Relaxed structures: Co5Ni3

A uniaxial stress strained Co5Ni3 along [100]. Positive strain is tensile. The atoms and the rest of the lattice relaxed, so that the only stress is the imposed one.

Co5Ni3 (Cmmm), spin-polarized, relaxed in PBEsol (VASP):
{"group": "Cmmm", "cell": {"a": 6.883, "b": 6.981, "c": 3.448}, "sites": [["Co", "2a", 0, 0, 0], ["Co", "4e", 0.25, 0.25, 0], ["Co", "4j", 0, 0.2485, 0.5], ["Ni", "2b", 0, 0.5, 0], ["Ni", "4h", 0.2487, 0.5, 0.5]]}

Co5Ni3 (Cmmm), +0.75% uniaxial strain along [100], spin-polarized, relaxed in r2SCAN (VASP):
{"group": "Cmmm", "cell": {"a": 6.981, "b": 7.087, "c": 3.442}, "sites": [["Co", "2a", 0, 0, 0], ["Co", "4e", 0.25, 0.25, 0], ["Co", "4j", 0, 0.2477, 0.5], ["Ni", "2b", 0, 0.5, 0], ["Ni", "4h", 0.246, 0.5, 0.5]]}

Co5Ni3 (Cmmm), +0.75% uniaxial strain along [100], spin-polarized, relaxed in PBEsol (VASP):
{"group": "Cmmm", "cell": {"a": 6.934, "b": 6.968, "c": 3.437}, "sites": [["Co", "2a", 0, 0, 0], ["Co", "4e", 0.25, 0.25, 0], ["Co", "4j", 0, 0.2485, 0.5], ["Ni", "2b", 0, 0.5, 0], ["Ni", "4h", 0.2487, 0.5, 0.5]]}

Co5Ni3 (Cmmm), +1.5% uniaxial strain along [100], spin-polarized, relaxed in r2SCAN (VASP):
{"group": "Cmmm", "cell": {"a": 7.033, "b": 7.081, "c": 3.424}, "sites": [["Co", "2a", 0, 0, 0], ["Co", "4e", 0.25, 0.25, 0], ["Co", "4j", 0, 0.2478, 0.5], ["Ni", "2b", 0, 0.5, 0], ["Ni", "4h", 0.2461, 0.5, 0.5]]}

Co5Ni3 (Cmmm), +1.5% uniaxial strain along [100], spin-polarized, relaxed in PBEsol (VASP):
{"group": "Cmmm", "cell": {"a": 6.957, "b": 6.986, "c": 3.425}, "sites": [["Co", "2a", 0, 0, 0], ["Co", "4e", 0.25, 0.25, 0], ["Co", "4h", 0.2484, 0, 0.5], ["Ni", "2b", 0, 0.5, 0], ["Ni", "4j", 0, 0.2513, 0.5]]}

Co5Ni3 (Cmmm), +2.25% uniaxial strain along [100], spin-polarized, relaxed in r2SCAN (VASP):
{"group": "Cmmm", "cell": {"a": 7.075, "b": 7.085, "c": 3.407}, "sites": [["Co", "2a", 0, 0, 0], ["Co", "4e", 0.25, 0.25, 0], ["Co", "4h", 0.248, 0, 0.5], ["Ni", "2b", 0, 0.5, 0], ["Ni", "4j", 0, 0.2538, 0.5]]}

Co5Ni3 (Cmmm), +2.25% uniaxial strain along [100], spin-polarized, relaxed in PBEsol (VASP):
{"group": "Cmmm", "cell": {"a": 6.948, "b": 7.037, "c": 3.413}, "sites": [["Co", "2a", 0, 0, 0], ["Co", "4e", 0.25, 0.25, 0], ["Co", "4h", 0.2484, 0, 0.5], ["Ni", "2b", 0, 0.5, 0], ["Ni", "4j", 0, 0.2513, 0.5]]}

Co5Ni3 (Cmmm), +2.25% uniaxial strain along [100], other dimensions held, spin-polarized, relaxed in r2SCAN (VASP):
{"group": "Cmmm", "cell": {"a": 7.085, "b": 7.094, "c": 3.461}, "sites": [["Co", "2a", 0, 0, 0], ["Co", "4e", 0.25, 0.25, 0], ["Co", "4j", 0, 0.2477, 0.5], ["Ni", "2b", 0, 0.5, 0], ["Ni", "4h", 0.2457, 0.5, 0.5]]}

Co5Ni3 (Cmmm), +2.25% uniaxial strain along [100], other dimensions held, spin-polarized, relaxed in PBEsol (VASP):
{"group": "Cmmm", "cell": {"a": 6.981, "b": 7.037, "c": 3.449}, "sites": [["Co", "2a", 0, 0, 0], ["Co", "4e", 0.25, 0.25, 0], ["Co", "4h", 0.2483, 0, 0.5], ["Ni", "2b", 0, 0.5, 0], ["Ni", "4j", 0, 0.2514, 0.5]]}
